Relaxed structures: Cs2WO2F4

In Cs2WO2F4, one O atom in 8 was replaced by N, P or S. All runs used one cell of 36 atoms, in which the atoms and the lattice relaxed.

Cs2WO2F4 (C2/m), relaxed in r2SCAN:
{"group": "C2/m", "cell": {"a": 11.074, "b": 6.216, "c": 5.007, "beta": 91.8}, "sites": [["Cs", "4i", 0.1766, 0.5, 0.3035], ["F", "8j", 0.0625, 0.2226, 0.7748], ["O", "4i", 0.1421, 0, 0.1891], ["W", "2a", 0, 0, 0]]}

Cs2WO2F4 (C2/m), relaxed in r2SCAN+D3(BJ):
{"group": "C2/m", "cell": {"a": 11.032, "b": 6.175, "c": 4.95, "beta": 91.64}, "sites": [["Cs", "4i", 0.1764, 0.5, 0.3032], ["F", "8j", 0.0633, 0.2242, 0.7731], ["O", "4i", 0.1421, 0, 0.192], ["W", "2a", 0, 0, 0]]}

N substituting for O in Cs2WO2F4 (C2/m), 1 in 8, spin-polarized, relaxed in r2SCAN:
36
Lattice="0.1425 6.2765 -4.9842 -0.1425 6.2765 4.9842 11.1345 0 -0.0488" pbc="T T T"
N 1.219 6.276 -3.539
Cs 7.624 6.276 -3.487
Cs 9.27 3.162 -1.626
Cs 9.27 9.391 -1.626
Cs 3.738 6.276 -1.499
O 9.953 6.276 -1.359
F 6.339 1.764 -1.168
F 6.342 4.469 -1.186
F 6.342 8.084 -1.186
F 6.339 10.789 -1.168
O 3.993 3.136 -0.917
O 3.993 9.417 -0.917
F 0.641 4.624 -0.839
F 0.641 7.929 -0.839
W 5.578 3.122 -0.045
W 0.008 6.276 0.024
W 5.578 9.431 -0.045
F 10.406 1.691 0.746
O 1.672 6.276 0.693
F 10.406 10.862 0.746
F 4.856 1.687 1.038
O 7.034 3.162 1.019
F 4.848 4.563 1.04
F 4.848 7.99 1.04
O 7.034 9.391 1.019
F 4.856 10.866 1.038
F 10.27 5.037 1.154
F 10.27 7.516 1.154
Cs 1.89 3.145 1.536
Cs 1.89 9.408 1.536
Cs 7.425 6.276 1.562
Cs 3.586 6.276 3.326
F 0.776 5.038 3.844
F 0.776 7.515 3.844
O 9.315 6.276 4.226
W 10.966 6.276 4.933

N substituting for O in Cs2WO2F4 (C2/m), 1 in 8, spin-polarized, relaxed in PBEsol:
36
Lattice="0.152 6.1677 -5.044 -0.152 6.1677 5.044 10.9737 0 -0.075" pbc="T T T"
W 0.193 6.168 -5.031
N 1.681 6.168 -4.056
Cs 7.585 6.168 -3.554
Cs 9.08 3.074 -1.578
Cs 9.08 9.261 -1.578
Cs 3.615 6.168 -1.473
F 6.208 1.688 -1.153
F 6.209 4.438 -1.172
F 0.714 4.786 -1.16
F 0.714 7.549 -1.16
F 6.209 7.897 -1.172
F 6.208 10.647 -1.153
O 9.414 6.168 -1.027
O 3.921 3.096 -0.949
O 3.921 9.239 -0.949
W 5.486 3.067 -0.025
W 0.002 6.168 -0.024
W 5.486 9.268 -0.025
O 7.029 3.105 0.933
O 1.566 6.168 0.904
O 7.029 9.23 0.933
F 10.229 1.424 1.001
F 10.262 4.79 1.04
F 10.262 7.546 1.04
F 10.229 10.911 1.001
F 4.77 1.681 1.102
F 4.768 4.463 1.104
F 4.768 7.872 1.104
F 4.77 10.654 1.102
Cs 1.892 3.12 1.532
Cs 7.409 6.168 1.458
Cs 1.892 9.216 1.532
Cs 3.434 6.168 3.452
F 0.558 4.808 3.853
F 0.558 7.527 3.853
O 9.25 6.168 4.064

N substituting for O in Cs2WO2F4 (C2/m), 1 in 8, spin-polarized, relaxed in r2SCAN+D3(BJ):
36
Lattice="0.1327 6.2308 -4.9341 -0.1327 6.2308 4.9341 11.0768 0 -0.0278" pbc="T T T"
N 1.22 6.231 -3.505
Cs 7.575 6.231 -3.435
Cs 9.215 3.144 -1.583
Cs 9.215 9.317 -1.583
Cs 3.71 6.231 -1.478
O 9.868 6.231 -1.308
F 6.307 1.738 -1.151
F 6.31 4.453 -1.165
F 6.31 8.008 -1.165
F 6.307 10.724 -1.151
O 3.97 3.115 -0.919
F 0.67 4.61 -0.872
F 0.67 7.851 -0.872
O 3.97 9.347 -0.919
W 5.547 3.099 -0.033
W 0.019 6.231 0.024
W 5.547 9.363 -0.033
O 1.672 6.231 0.725
F 10.335 1.677 0.78
F 10.335 10.785 0.78
O 7.011 3.136 1.021
O 7.011 9.325 1.021
F 4.818 1.672 1.052
F 4.814 4.531 1.056
F 4.814 7.931 1.056
F 4.818 10.79 1.052
F 10.235 4.982 1.168
F 10.235 7.48 1.168
Cs 1.885 3.122 1.524
Cs 7.403 6.231 1.535
Cs 1.885 9.34 1.524
Cs 3.565 6.231 3.318
F 0.77 4.987 3.793
F 0.77 7.474 3.793
O 9.267 6.231 4.182
W 10.913 6.231 4.904

S substituting for O in Cs2WO2F4 (C2/m), 1 in 8, relaxed in r2SCAN:
36
Lattice="0.0722 6.3279 -5.0605 -0.0722 6.3279 5.0605 11.2645 0 0.1049" pbc="T T T"
S 1.65 6.328 -3.736
Cs 7.675 6.328 -3.427
Cs 9.286 3.196 -1.55
Cs 9.286 9.46 -1.55
Cs 3.951 6.328 -1.299
O 10.048 6.328 -1.314
F 6.407 4.541 -0.968
F 6.407 8.115 -0.968
F 6.381 1.673 -0.931
O 4.206 3.123 -0.893
O 4.206 9.533 -0.893
F 6.381 10.983 -0.931
F 0.485 4.59 -0.815
F 0.485 8.065 -0.815
W 11.183 6.328 0.057
W 5.678 3.123 0.152
W 5.678 9.533 0.152
O 1.61 6.328 0.537
F 10.518 1.59 0.839
F 10.518 11.066 0.839
O 7.279 3.147 0.997
O 7.279 9.509 0.997
F 4.939 1.797 1.316
F 4.94 4.503 1.278
F 10.299 5.114 1.26
F 10.299 7.542 1.26
F 4.94 8.153 1.278
F 4.939 10.858 1.316
Cs 1.936 3.329 1.561
Cs 1.936 9.327 1.561
Cs 7.494 6.328 1.714
Cs 3.709 6.328 3.599
F 0.624 5.083 3.655
F 0.624 7.573 3.655
O 9.45 6.328 4.273
W 11.081 6.328 4.966

S substituting for O in Cs2WO2F4 (C2/m), 1 in 8, relaxed in PBEsol:
36
Lattice="0.0773 6.2433 -5.111 -0.0773 6.2433 5.111 11.2433 0 0.0942" pbc="T T T"
S 1.692 6.243 -3.82
Cs 7.722 6.243 -3.512
Cs 9.229 3.146 -1.541
Cs 9.229 9.341 -1.541
O 9.982 6.243 -1.375
Cs 3.916 6.243 -1.34
F 6.381 1.669 -0.922
F 0.425 4.501 -0.853
F 6.386 4.506 -0.937
F 0.425 7.985 -0.853
F 6.386 7.98 -0.937
F 6.381 10.818 -0.922
O 4.172 3.064 -0.825
O 4.172 9.423 -0.825
W 11.117 6.243 0.002
W 5.673 3.097 0.188
W 5.673 9.39 0.188
O 1.582 6.243 0.454
F 10.545 1.588 0.792
F 10.545 10.899 0.792
O 7.277 3.098 1.043
O 7.277 9.389 1.043
F 10.244 5.035 1.22
F 10.244 7.452 1.22
F 4.943 4.478 1.315
F 4.943 8.008 1.315
F 4.956 1.762 1.359
F 4.956 10.725 1.359
Cs 1.924 3.311 1.488
Cs 1.924 9.176 1.488
Cs 7.488 6.243 1.772
F 0.655 5.002 3.661
Cs 3.729 6.243 3.711
F 0.655 7.485 3.661
O 9.448 6.243 4.288
W 11.094 6.243 4.967

S substituting for O in Cs2WO2F4 (C2/m), 1 in 8, relaxed in r2SCAN+D3(BJ):
36
Lattice="0.0719 6.2927 -4.9969 -0.0719 6.2927 4.9969 11.1846 0 0.1032" pbc="T T T"
S 1.648 6.293 -3.671
Cs 7.609 6.293 -3.368
Cs 9.23 3.184 -1.53
Cs 9.23 9.401 -1.53
Cs 3.929 6.293 -1.264
O 9.989 6.293 -1.31
F 6.369 4.512 -0.979
F 6.369 8.073 -0.979
F 6.334 1.642 -0.939
O 4.167 3.113 -0.912
O 4.167 9.472 -0.912
F 6.334 10.943 -0.939
F 0.527 4.57 -0.818
F 0.527 8.015 -0.818
W 5.633 3.093 0.139
W 11.126 6.293 0.06
W 5.633 9.492 0.139
O 1.619 6.293 0.586
F 10.422 1.583 0.862
F 10.422 11.003 0.862
O 7.233 3.13 0.983
O 7.233 9.455 0.983
F 10.229 5.075 1.247
F 10.229 7.511 1.247
F 4.888 1.768 1.295
F 4.895 4.471 1.267
F 4.895 8.114 1.267
F 4.888 10.817 1.295
Cs 1.928 3.297 1.568
Cs 1.928 9.288 1.568
Cs 7.439 6.293 1.674
Cs 3.656 6.293 3.52
F 0.609 5.044 3.613
F 0.609 7.541 3.613
O 9.361 6.293 4.216
W 10.988 6.293 4.92
